Relaxed structures: TiTaSiGe

Biaxial strain was applied to TiTaSiGe in the (010) plane. Positive strain is tensile. Indices refer to the conventional cell of the ordered crystal (Pmmm). The atoms and the rest of the lattice relaxed, so that the only stress is the imposed one.

TiTaSiGe (Pmmm), -1% biaxial strain in the (010) plane, relaxed in PBE (VASP):
{"group": "Pmmm", "cell": {"a": 3.575, "b": 4.697, "c": 7.498}, "sites": [["Ge", "2q", 0, 0, 0.2439], ["Si", "2t", 0.5, 0.5, 0.2553], ["Ta", "1d", 0.5, 0, 0.5], ["Ta", "1e", 0, 0.5, 0], ["Ti", "1b", 0.5, 0, 0], ["Ti", "1g", 0, 0.5, 0.5]]}

TiTaSiGe (Pmmm), -2% biaxial strain in the (010) plane, relaxed in PBE (VASP):
{"group": "Pmmm", "cell": {"a": 3.539, "b": 4.728, "c": 7.422}, "sites": [["Ge", "2q", 0, 0, 0.2436], ["Si", "2t", 0.5, 0.5, 0.2556], ["Ta", "1d", 0.5, 0, 0.5], ["Ta", "1e", 0, 0.5, 0], ["Ti", "1b", 0.5, 0, 0], ["Ti", "1g", 0, 0.5, 0.5]]}

TiTaSiGe (Pmmm), -3% biaxial strain in the (010) plane, relaxed in PBE (VASP):
{"group": "Pmmm", "cell": {"a": 3.503, "b": 4.763, "c": 7.347}, "sites": [["Ge", "2q", 0, 0, 0.2433], ["Si", "2t", 0.5, 0.5, 0.2559], ["Ta", "1d", 0.5, 0, 0.5], ["Ta", "1e", 0, 0.5, 0], ["Ti", "1b", 0.5, 0, 0], ["Ti", "1g", 0, 0.5, 0.5]]}

TiTaSiGe (Pmmm), -3% biaxial strain in the (010) plane, other dimensions held, relaxed in PBE (VASP):
{"group": "Pmmm", "cell": {"a": 3.503, "b": 4.664, "c": 7.347}, "sites": [["Ge", "2q", 0, 0, 0.2433], ["Si", "2t", 0.5, 0.5, 0.256], ["Ta", "1d", 0.5, 0, 0.5], ["Ta", "1e", 0, 0.5, 0], ["Ti", "1b", 0.5, 0, 0], ["Ti", "1g", 0, 0.5, 0.5]]}
